Orthorhombic PdAg2Se from first principles

PdAg2Se was built from PdAg2S (Cmcm) by replacing S by Se.

Method
We optimised the atoms and lattice with plane-wave r2SCAN in VASP, keeping the symmetry. For comparison we relaxed it with PBEsol (VASP) and the machine-learned potential MACE-MPA-0.

Computing times, on virtual CPUs of a shared Intel Xeon server
Method | k-points | One run
r2SCAN (VASP) | 9×9×7 | 5.3 min on 2 CPUs
PBEsol (VASP) | 9×9×7 | 4 min on 1 CPU
HSE06 (VASP) | 8×8×6 | 81 min on 16 CPUs
MACE-MPA-0 | n/a | under 1 s on 1 CPU
One run is the wall time to compute the 8-atom cell from scratch, at fixed geometry with those k-points, plus any analysis of its bands, orbitals and charges, which differs between methods. HSE06 (VASP) takes its exact exchange from every second k-point along each axis.

The density of states is a broadened average over interpolated bands, and can be 20% or more from the value at the Fermi level itself.

Properties
Method | Formation energy (eV/atom) | Volume per atom (Å³) | Density of states at E_F (states/eV per atom) | Highest phonon at Γ (cm⁻¹)
r2SCAN | −0.161 | 18.55 | 0.12 | n/a
PBEsol | −0.107 | 17.58 | 0.15 | 255
MACE-MPA-0 | −0.124 | 19.08 | n/a | 224

It has no band gap in r2SCAN. It has none in HSE06 either.

Stability
At 0 K, PBEsol finds it unstable, with imaginary vibration at the zone centre (down to 44i cm⁻¹).

Structure
The crystal is orthorhombic, Cmcm (No. 63), with a = 8.158 Å, b = 6.230 Å, c = 5.838 Å. Its sites are Se 4c (0, 0.687, 1/4); Pd 4a (0, 0, 0); Ag 8g (0.187, 0.310, 1/4).